Relaxed structures: CoSi

In CoSi, one Co atom in 16 was replaced by Nb, Ta or Re. All runs used one cell of 32 atoms, in which the atoms and the lattice relaxed.

Nb substituting for Co in CoSi (Pm-3m), 1 in 16, spin-polarized, relaxed in r2SCAN:
{"group": "Fm-3m", "cell": {"a": 11.165}, "sites": [["Co", "4b", 0, 0, 0.5], ["Co", "8c", 0.25, 0.25, 0.25], ["Co", "24d", 0, 0.25, 0.25], ["Co", "24e", 0, 0, 0.2575], ["Nb", "4a", 0, 0, 0], ["Si", "32f", 0.1238, 0.1238, 0.3762], ["Si", "32f", 0.129, 0.129, 0.129]]}

Nb substituting for Co in CoSi (Pm-3m), 1 in 16, spin-polarized, relaxed in PBEsol:
{"group": "Fm-3m", "cell": {"a": 11.137}, "sites": [["Co", "4b", 0, 0, 0.5], ["Co", "8c", 0.25, 0.25, 0.25], ["Co", "24d", 0, 0.25, 0.25], ["Co", "24e", 0, 0, 0.2571], ["Nb", "4a", 0, 0, 0], ["Si", "32f", 0.1241, 0.1241, 0.3759], ["Si", "32f", 0.1297, 0.1297, 0.1297]]}

Nb substituting for Co in CoSi (Pm-3m), 1 in 16, spin-polarized, relaxed in r2SCAN+rVV10:
{"group": "Fm-3m", "cell": {"a": 11.142}, "sites": [["Co", "4b", 0, 0, 0.5], ["Co", "8c", 0.25, 0.25, 0.25], ["Co", "24d", 0, 0.25, 0.25], ["Co", "24e", 0, 0, 0.2574], ["Nb", "4a", 0, 0, 0], ["Si", "32f", 0.1238, 0.1238, 0.3762], ["Si", "32f", 0.129, 0.129, 0.129]]}

Nb substituting for Co in CoSi (Pm-3m), 1 in 16, spin-polarized, relaxed in HSE06:
{"group": "Fm-3m", "cell": {"a": 11.157}, "sites": [["Co", "4b", 0, 0, 0.5], ["Co", "8c", 0.25, 0.25, 0.25], ["Co", "24d", 0, 0.25, 0.25], ["Co", "24e", 0, 0, 0.2587], ["Nb", "4a", 0, 0, 0], ["Si", "32f", 0.1239, 0.1239, 0.3761], ["Si", "32f", 0.1289, 0.1289, 0.1289]]}

Ta substituting for Co in CoSi (Pm-3m), 1 in 16, spin-polarized, relaxed in r2SCAN:
{"group": "Fm-3m", "cell": {"a": 11.168}, "sites": [["Co", "4b", 0, 0, 0.5], ["Co", "8c", 0.25, 0.25, 0.25], ["Co", "24d", 0, 0.25, 0.25], ["Co", "24e", 0, 0, 0.2575], ["Si", "32f", 0.1238, 0.1238, 0.3762], ["Si", "32f", 0.1291, 0.1291, 0.1291], ["Ta", "4a", 0, 0, 0]]}

Ta substituting for Co in CoSi (Pm-3m), 1 in 16, spin-polarized, relaxed in PBEsol:
{"group": "Fm-3m", "cell": {"a": 11.141}, "sites": [["Co", "4b", 0, 0, 0.5], ["Co", "8c", 0.25, 0.25, 0.25], ["Co", "24d", 0, 0.25, 0.25], ["Co", "24e", 0, 0, 0.2569], ["Si", "32f", 0.1241, 0.1241, 0.3759], ["Si", "32f", 0.1299, 0.1299, 0.1299], ["Ta", "4a", 0, 0, 0]]}

Ta substituting for Co in CoSi (Pm-3m), 1 in 16, spin-polarized, relaxed in r2SCAN+rVV10:
{"group": "Fm-3m", "cell": {"a": 11.145}, "sites": [["Co", "4b", 0, 0, 0.5], ["Co", "8c", 0.25, 0.25, 0.25], ["Co", "24d", 0, 0.25, 0.25], ["Co", "24e", 0, 0, 0.2574], ["Si", "32f", 0.1238, 0.1238, 0.3762], ["Si", "32f", 0.1291, 0.1291, 0.1291], ["Ta", "4a", 0, 0, 0]]}

Ta substituting for Co in CoSi (Pm-3m), 1 in 16, spin-polarized, relaxed in HSE06:
{"group": "Fm-3m", "cell": {"a": 11.164}, "sites": [["Co", "4b", 0, 0, 0.5], ["Co", "8c", 0.25, 0.25, 0.25], ["Co", "24d", 0, 0.25, 0.25], ["Co", "24e", 0, 0, 0.2589], ["Si", "32f", 0.1238, 0.1238, 0.3762], ["Si", "32f", 0.1292, 0.1292, 0.1292], ["Ta", "4a", 0, 0, 0]]}

Re substituting for Co in CoSi (Pm-3m), 1 in 16, spin-polarized, relaxed in r2SCAN:
{"group": "Fm-3m", "cell": {"a": 11.116}, "sites": [["Co", "4b", 0, 0, 0.5], ["Co", "8c", 0.25, 0.25, 0.25], ["Co", "24d", 0, 0.25, 0.25], ["Co", "24e", 0, 0, 0.2536], ["Re", "4a", 0, 0, 0], ["Si", "32f", 0.1244, 0.1244, 0.3756], ["Si", "32f", 0.1277, 0.1277, 0.1277]]}

Re substituting for Co in CoSi (Pm-3m), 1 in 16, spin-polarized, relaxed in PBEsol:
{"group": "Fm-3m", "cell": {"a": 11.081}, "sites": [["Co", "4b", 0, 0, 0.5], ["Co", "8c", 0.25, 0.25, 0.25], ["Co", "24d", 0, 0.25, 0.25], ["Co", "24e", 0, 0, 0.2526], ["Re", "4a", 0, 0, 0], ["Si", "32f", 0.1247, 0.1247, 0.3753], ["Si", "32f", 0.1286, 0.1286, 0.1286]]}

Re substituting for Co in CoSi (Pm-3m), 1 in 16, spin-polarized, relaxed in r2SCAN+rVV10:
{"group": "Fm-3m", "cell": {"a": 11.096}, "sites": [["Co", "4b", 0, 0, 0.5], ["Co", "8c", 0.25, 0.25, 0.25], ["Co", "24d", 0, 0.25, 0.25], ["Co", "24e", 0, 0, 0.2535], ["Re", "4a", 0, 0, 0], ["Si", "32f", 0.1244, 0.1244, 0.3756], ["Si", "32f", 0.1277, 0.1277, 0.1277]]}

Re substituting for Co in CoSi (Pm-3m), 1 in 16, spin-polarized, relaxed in HSE06:
{"group": "Fm-3m", "cell": {"a": 11.105}, "sites": [["Co", "4b", 0, 0, 0.5], ["Co", "8c", 0.25, 0.25, 0.25], ["Co", "24d", 0, 0.25, 0.25], ["Co", "24e", 0, 0, 0.2543], ["Re", "4a", 0, 0, 0], ["Si", "32f", 0.1244, 0.1244, 0.3756], ["Si", "32f", 0.1276, 0.1276, 0.1276]]}
